Computed properties of Mg2Sb3AsO12 (Cmm2)

Mg2Sb3AsO12 was derived from MgBi2O6 (P42/mnm) by replacing 75% of the Bi by Sb in an ordered pattern, then replacing Bi by As.

Method
r2SCAN: meta-GGA DFT (our DFT code), gave the structure
HSE06@PBE: hybrid DFT (GPAW), at the r2SCAN geometry
PBEsol: plane-wave DFT (our DFT code), relaxed for itself

Computing times, on virtual CPUs of a shared Intel Xeon (Granite Rapids) server
Method | k-points | One run
r2SCAN (our DFT code) | 4×4×2 | 92 s on 1 CPU
PBEsol (our DFT code) | 4×4×2 | 47 s on 1 CPU
SCAN (VASP) | 4×4×2 | not given
HSE06@PBE (GPAW) | 3×3×1 | not given
One run is the wall time to compute the 18-atom cell from scratch, at fixed geometry with those k-points, plus any analysis of its bands, orbitals and charges, which differs between methods.

Structure
The crystal is orthorhombic (Cmm2). Its primitive cell in POSCAR format:
Mg2Sb3AsO12
1.0
0.0072 -4.6085 0
4.6085 -0.0072 0
0 0 9.1064
O Mg Sb As
12 2 3 1
Direct
0.2885 0.7115 0.6689
0.7115 0.2885 0.6689
0.3026 0.6974 0.3318
0.1976 0.1976 0.1735
0.8024 0.8024 0.1735
0.8091 0.8091 0.8164
0.6904 0.3096 0.9961
0.185 0.185 0.514
0.815 0.815 0.514
0.3096 0.6904 0.9961
0.6974 0.3026 0.3318
0.1909 0.1909 0.8164
0 0 0.9956
0.5 0.5 0.5036
0.5 0.5 0.8245
0 0 0.3395
0.5 0.5 0.1667
0 0 0.6686

Properties
Property | r2SCAN | HSE06@PBE | PBEsol
Band gap (eV) | 1.85 | 2.98 | 1.05
Formation energy (eV/atom) | −1.873 | n/a | −1.749
Volume per atom (Å³) | 10.74 | n/a | 10.86
Bulk modulus (GPa) | 192 | n/a | 177
Harmonic-mean electron mass (m_e) | 0.304 | n/a | 0.267
Harmonic-mean hole mass (m_e) | 1.76 | n/a | 1.71

In r2SCAN the gap is direct; the valence edge is mainly O p; the conduction edge is mainly Sb s, O s and O p.

Stability
At 0 K, PBEsol finds no imaginary vibration at the zone centre.